Tetragonal P3O4Br from first principles

This crystal was derived from Bi3O4Br (P4/mmm) by replacing Bi by P.

Method
VASP relaxed the cell in r2SCAN, with PBE PAW potentials (O, P, Br), a 520 eV cutoff, Gaussian smearing of 0.02 eV. A copy was also relaxed with the hybrid HSE06 (VASP) and PBEsol (VASP).

Computing times, on virtual CPUs of a shared AMD EPYC server
Method | k-points | One run
r2SCAN (VASP) | 8×8×3 | 2.2 min on 1 CPU
PBEsol (VASP) | 8×8×3 | 35 s on 1 CPU
LAK (VASP) | 8×8×3 | 3.4 min on 1 CPU
mTASK (VASP) | 8×8×3 | 92 s on 1 CPU
M06 (VASP) | 4×4×2 | 7.6 min on 2 CPUs
HSE06 (VASP) | 5×5×2 | 2 min on 16 CPUs
One run is the wall time to compute the 8-atom cell from scratch, at fixed geometry with those k-points, plus any analysis of its bands, orbitals and charges, which differs between methods. Semilocal runs correct the energies, forces and stresses of HSE06 (VASP) for a coarse k-mesh, and a single run's time leaves them out.

A machine-learned potential finds that this structure, once disturbed, distorts and gains at least 707 meV per atom. The formation energy's elemental references include the Br2 molecule and orthorhombic P. Optical values are for the mean permittivity over polarisations, from direct transitions, broadened by 0.1 eV or more, and lack excitons, local fields and phonons. They have a k-mesh of their own, which can leave them a few per cent off. For HSE06 they come from its own bands, often on a coarser mesh. The onset of absorption is not the band gap. In tests on known crystals, it was typically 23% too low in PBEsol and 8% too low in r2SCAN, but 9% too high with the hybrid HSE06. The HSE06 k-mesh is coarse, which can put its gap about 0.1 eV off.

Structure
The crystal is tetragonal (P4/mmm). Its primitive cell in POSCAR format:
P3O4Br
1.0
3.4484 0 0
0 3.4484 0
0 0 8.3645
O Br P
4 1 3
Direct
0 0.5 0.159
0 0.5 0.841
0.5 0 0.159
0.5 0 0.841
0 0 0.5
0 0 0
0.5 0.5 0.2585
0.5 0.5 0.7415

Properties
Band gap (eV): r2SCAN gives 0.00, HSE06 gives 0.41, PBEsol gives 0.00
Formation energy (eV/atom): r2SCAN gives −0.530, HSE06 gives −0.422, PBEsol gives −0.712
Volume per atom (Å³): r2SCAN gives 12.43, HSE06 gives 12.08, PBEsol gives 12.04
Onset of strong absorption (10 per μm), in eV: HSE06 gives 2.24

It has no band gap in r2SCAN. M06 typically makes a semiconductor's gap 0.5 eV too wide. The hybrid M06 in the program VASP disagrees on the band gap, giving 1.07 eV. LDA in the program Quantum ESPRESSO disagrees on the formation energy, giving −0.945 eV/atom.

Stability
At 0 K, PBEsol finds it unstable, with imaginary vibration at the zone centre (down to 395i cm⁻¹).